Relaxed structures: LiHS

In LiHS, every Li atom was replaced by Na, K or Ag. Each began in the structure of LiHS, and the atoms and the lattice relaxed within its symmetry.

NaHS (Pmc21), relaxed in PBEsol (VASP):
{"group": "Pmc2_1", "cell": {"a": 7.334, "b": 4.208, "c": 8.41}, "sites": [["H", "2a", 0, 0.0082, 0.9264], ["H", "2b", 0.5, 0.1332, 0.9978], ["Na", "4c", 0.2501, 0.4944, 0.2511], ["S", "2a", 0, 0.0053, 0.7649], ["S", "2b", 0.5, 0.4558, 0.0013]]}

NaHS (Pmc21), relaxed in LDA (SIESTA):
{"group": "Pmc2_1", "cell": {"a": 7.298, "b": 4.045, "c": 8.057}, "sites": [["H", "2a", 0, 0.0078, 0.9349], ["H", "2b", 0.5, 0.0865, 0.9973], ["Na", "4c", 0.2505, 0.4984, 0.2491], ["S", "2a", 0, 0.0012, 0.7626], ["S", "2b", 0.5, 0.4296, 0.9994]]}

KHS (Pmc21), relaxed in PBEsol (VASP):
{"group": "Pmc2_1", "cell": {"a": 8.45, "b": 4.669, "c": 9.33}, "sites": [["H", "2a", 0, 0.0004, 0.911], ["H", "2b", 0.5, 0.1729, 0.0045], ["K", "4c", 0.2501, 0.4972, 0.7538], ["S", "2a", 0, 0.0029, 0.2657], ["S", "2b", 0.5, 0.4633, 0.0038]]}

AgHS (Pmc21), relaxed in PBEsol (VASP):
{"group": "Pmc2_1", "cell": {"a": 5.899, "b": 4.174, "c": 8.016}, "sites": [["Ag", "4c", 0.2506, 0.3495, 0.7178], ["H", "2a", 0, 0.116, 0.4406], ["H", "2b", 0.5, 0.1248, 0.0523], ["S", "2a", 0, 0.1122, 0.2704], ["S", "2b", 0.5, 0.4321, 0.9937]]}

AgHS (Pmc21), relaxed in LDA (SIESTA):
{"group": "Pmc2_1", "cell": {"a": 5.992, "b": 4.068, "c": 7.687}, "sites": [["Ag", "4c", 0.2514, 0.3248, 0.7129], ["H", "2a", 0, 0.1462, 0.4488], ["H", "2b", 0.5, 0.1106, 0.0632], ["S", "2a", 0, 0.1416, 0.2667], ["S", "2b", 0.5, 0.4247, 0.9883]]}
